Relaxed structures: Ga4Te2SeS

One point defect at a time was put into Ga4Te2SeS: S vacancy; S-on-Se antisite; Ga interstitial. The perfect cell has 32 atoms. Its lattice was held, and the atoms relaxed.

A neutral S vacancy in Ga4Te2SeS (P3m1), 32-atom cell, relaxed in PBE+D3(BJ) (VASP):
31
Lattice="3.8943 -6.7451 0 -7.7886 0 0 0 0 -16.1071" pbc="T T T"
Te -1.947 -5.635 -14.679
Te 1.947 -5.634 -14.698
Te -3.887 -2.237 -14.704
Te -0.006 -2.237 -14.704
Ga -3.896 -4.485 -13.345
Ga 0.002 -4.485 -13.345
Ga -5.841 -1.141 -13.324
Ga -1.947 -1.131 -13.315
Ga -3.903 -4.485 -10.911
Ga 0.01 -4.485 -10.911
Ga -5.841 -1.131 -10.894
Ga -1.947 -1.113 -10.888
Te -1.947 -5.611 -9.563
Te 1.947 -5.608 -9.531
Te -3.89 -2.244 -9.526
Te -0.004 -2.244 -9.526
Se -3.861 -4.442 -6.371
Se -0.033 -4.442 -6.371
Se -5.841 -1.05 -6.352
Se -1.947 -0.866 -6.132
Ga -3.853 -2.181 -5.3
Ga -0.04 -2.181 -5.3
Ga -1.947 -5.557 -5.203
Ga 1.947 -5.155 -4.93
Ga -4.457 -2.744 -3.007
Ga 0.563 -2.744 -3.007
Ga -1.947 -5.647 -2.731
Ga 1.947 -5.778 -2.414
S -5.841 -1.185 -1.779
S -3.791 -4.482 -1.66
S -0.103 -4.482 -1.66

A neutral S-on-Se antisite in Ga4Te2SeS (P3m1), 32-atom cell, relaxed in PBE+D3(BJ) (VASP):
{"group": "P3m1", "cell": {"a": 7.789, "c": 16.107}, "sites": [["Ga", "1a", 0, 0, 0.676], ["Ga", "1a", 0, 0, 0.8269], ["Ga", "1c", "2/3", "1/3", 0.1705], ["Ga", "1c", "2/3", "1/3", 0.323], ["Ga", "3d", 0.0006, 0.5003, 0.8264], ["Ga", "3d", 0.0008, 0.5004, 0.6756], ["Ga", "3d", 0.1637, 0.3274, 0.3231], ["Ga", "3d", 0.1661, 0.3323, 0.1703], ["S", "1a", 0, 0, 0.1111], ["S", "1a", 0, 0, 0.3833], ["S", "3d", 0.0005, 0.5002, 0.1126], ["Se", "3d", 0.5001, 0.0003, 0.3923], ["Te", "1c", "2/3", "1/3", 0.5916], ["Te", "1c", "2/3", "1/3", 0.9107], ["Te", "3d", 0.1663, 0.3326, 0.5907], ["Te", "3d", 0.1667, 0.3335, 0.9113]]}

A neutral Ga interstitial in Ga4Te2SeS (P3m1), 32-atom cell, relaxed in PBE+D3(BJ) (VASP):
{"group": "P3m1", "cell": {"a": 7.789, "c": 16.107}, "sites": [["Ga", "1a", 0, 0, 0.4879], ["Ga", "1b", "1/3", "2/3", 0.1608], ["Ga", "1b", "1/3", "2/3", 0.3125], ["Ga", "1c", "2/3", "1/3", 0.6929], ["Ga", "1c", "2/3", "1/3", 0.8425], ["Ga", "3d", 0.168, 0.3361, 0.8317], ["Ga", "3d", 0.1697, 0.3393, 0.6807], ["Ga", "3d", 0.3368, 0.1684, 0.1626], ["Ga", "3d", 0.3417, 0.1709, 0.3148], ["S", "1c", "2/3", "1/3", 0.1039], ["S", "3d", 0.1661, 0.3323, 0.1065], ["Se", "1c", "2/3", "1/3", 0.3901], ["Se", "3d", 0.1669, 0.3339, 0.3836], ["Te", "1b", "1/3", "2/3", 0.5908], ["Te", "1b", "1/3", "2/3", 0.9178], ["Te", "3d", 0.3263, 0.1631, 0.9182], ["Te", "3d", 0.3435, 0.1717, 0.5993]]}
